Relaxed structures: NiIr2Si2

In NiIr2Si2, a fraction x of the Ni atoms was replaced by Pd. Every composition used one cell of 10 atoms with 2 of these sites, and the atoms and the lattice relaxed.

NiIr2Si2 (C2/m), relaxed in r2SCAN (our DFT code):
{"group": "C2/m", "cell": {"a": 6.804, "b": 3.938, "c": 5.001, "beta": 90.15}, "sites": [["Ir", "4i", 0.1669, 0.5, 0.6833], ["Ni", "2a", 0, 0, 0], ["Si", "4i", 0.1666, 0.5, 0.184]]}

NiIr2Si2 (C2/m), relaxed in PBEsol (our DFT code):
{"group": "C2/m", "cell": {"a": 6.795, "b": 3.929, "c": 4.991, "beta": 90.05}, "sites": [["Ir", "4i", 0.1668, 0.5, 0.6821], ["Ni", "2a", 0, 0, 0], ["Si", "4i", 0.1667, 0.5, 0.1831]]}

NiPdIr4Si4 (C2/m), relaxed in PBEsol (our DFT code):
{"group": "C2/m", "cell": {"a": 12.1, "b": 3.997, "c": 6.897, "beta": 124.16}, "sites": [["Ir", "4i", 0.158, 0.5, 0.3267], ["Ir", "4i", 0.1594, 0, 0.8239], ["Ni", "2d", 0, 0.5, 0.5], ["Pd", "2a", 0, 0, 0], ["Si", "4i", 0.0957, 0, 0.435], ["Si", "4i", 0.0977, 0.5, 0.9235]]}

NiPdIr4Si4 (C2/m), relaxed in BEEF-vdW (VASP):
{"group": "C2/m", "cell": {"a": 12.247, "b": 4.05, "c": 6.991, "beta": 124.16}, "sites": [["Ir", "4i", 0.157, 0.5, 0.3262], ["Ir", "4i", 0.1586, 0, 0.8226], ["Ni", "2d", 0, 0.5, 0.5], ["Pd", "2a", 0, 0, 0], ["Si", "4i", 0.0966, 0, 0.4359], ["Si", "4i", 0.0986, 0.5, 0.9244]]}

NiPdIr4Si4 (C2/m), relaxed in HSE06 (our DFT code):
{"group": "C2/m", "cell": {"a": 12.027, "b": 4.004, "c": 6.891, "beta": 123.93}, "sites": [["Ir", "4i", 0.1573, 0.5, 0.3267], ["Ir", "4i", 0.1589, 0, 0.8239], ["Ni", "2d", 0, 0.5, 0.5], ["Pd", "2a", 0, 0, 0], ["Si", "4i", 0.0961, 0, 0.4366], ["Si", "4i", 0.0985, 0.5, 0.9241]]}

NiPdIr4Si4 (C2/m), relaxed in HISS (our DFT code):
{"group": "C2/m", "cell": {"a": 11.948, "b": 3.988, "c": 6.862, "beta": 123.94}, "sites": [["Ir", "4i", 0.1576, 0.5, 0.3272], ["Ir", "4i", 0.1595, 0, 0.8249], ["Ni", "2d", 0, 0.5, 0.5], ["Pd", "2a", 0, 0, 0], ["Si", "4i", 0.0952, 0, 0.4368], ["Si", "4i", 0.0975, 0.5, 0.9225]]}

PdIr2Si2 (C2/m), relaxed in r2SCAN (our DFT code):
{"group": "C2/m", "cell": {"a": 6.977, "b": 4.04, "c": 5.124, "beta": 90.34}, "sites": [["Ir", "4i", 0.1664, 0.5, 0.6822], ["Pd", "2a", 0, 0, 0], ["Si", "4i", 0.167, 0.5, 0.2118]]}

PdIr2Si2 (C2/m), relaxed in PBEsol (our DFT code):
{"group": "C2/m", "cell": {"a": 6.978, "b": 4.036, "c": 5.073, "beta": 90.17}, "sites": [["Ir", "4i", 0.1665, 0.5, 0.6825], ["Pd", "2a", 0, 0, 0], ["Si", "4i", 0.1669, 0.5, 0.207]]}

PdIr2Si2 (C2/m), relaxed in BEEF-vdW (VASP):
{"group": "C2/m", "cell": {"a": 7.052, "b": 4.086, "c": 5.171, "beta": 90.41}, "sites": [["Ir", "4i", 0.1663, 0.5, 0.6829], ["Pd", "2a", 0, 0, 0], ["Si", "4i", 0.1671, 0.5, 0.2121]]}

PdIr2Si2 (C2/m), relaxed in HSE06 (our DFT code):
{"group": "C2/m", "cell": {"a": 6.955, "b": 4.026, "c": 5.098, "beta": 90.21}, "sites": [["Ir", "4i", 0.1665, 0.5, 0.6815], ["Pd", "2a", 0, 0, 0], ["Si", "4i", 0.1669, 0.5, 0.2116]]}
